Trigonal CrTe3Se8 from first principles

CrTe3Se8 was built from TeSe2 (P-3m1) by replacing 25% of the Te by Cr in an ordered pattern.

Method
rev-vdW-DF2: plane-wave DFT (VASP), gave the structure

Computing times, on virtual CPUs of a shared Intel Xeon server
Method | k-points | One run
rev-vdW-DF2 (VASP) | 6×5×5 | not given
r2SCAN+rVV10 (VASP) | 6×5×5 | not given
HSE06 (VASP) | 3×3×3 | not given
PBEsol+DMFT (w2dynamics) | 6×6×6 | 12 min on 8 CPUs
One run is the wall time to compute the 12-atom cell from scratch, at fixed geometry with those k-points, plus any analysis of its bands, orbitals and charges, which differs between methods. DMFT's k-points and times are for primitive cells, which can have fewer atoms, and one run covers its bands and all the iterations of its loop.

The density of states is a broadened average over interpolated bands, and can be 20% or more from the value at the Fermi level itself. The spins were started parallel, and another order may lie lower.

Structure
data_CrTe3Se8
_symmetry_space_group_name_H-M 'P-3m1'
_symmetry_Int_Tables_number 164
_cell_length_a 7.783
_cell_length_b 7.783
_cell_length_c 5.775
_cell_angle_alpha 90
_cell_angle_beta 90
_cell_angle_gamma 120
loop_
_atom_site_label
_atom_site_fract_x
_atom_site_fract_y
_atom_site_fract_z
Se1 0.1498 0.2995 0.2654
Se2 0.6667 0.3333 0.297
Cr1 0 0 0
Te1 0 0.5 0

Properties
Property | rev-vdW-DF2
Formation energy (eV/atom) | −0.107
Spin moment per atom (μB) | 0.17
Volume per atom (Å³) | 25.25
Bulk modulus (GPa) | 35
Density of states within 0.4 eV of E_F (states/eV per atom) | 0.37
Shear modulus (GPa) | 18

It has no band gap in rev-vdW-DF2, and the states at the Fermi level are mainly Se p and Cr d. Dynamical mean-field theory (PBEsol+DMFT in w2dynamics; U = 4.5 eV and J = 0.7 eV on Cr d; a static U of 3 eV on Se p and 2 eV on Te p) describes the paramagnet at 600 K. Such results depend on U and J, and some true Mott insulators stay metals. The paramagnet is a metal whose carriers scatter off the localised d electrons of Cr, so no mass enhancement is given. It has unscreened d moments of up to 2.8 μB.

Stability
Its rev-vdW-DF2 energy of mixing from TeSe2 and CrSe2 in the P-3m1 structure is +21 meV/atom.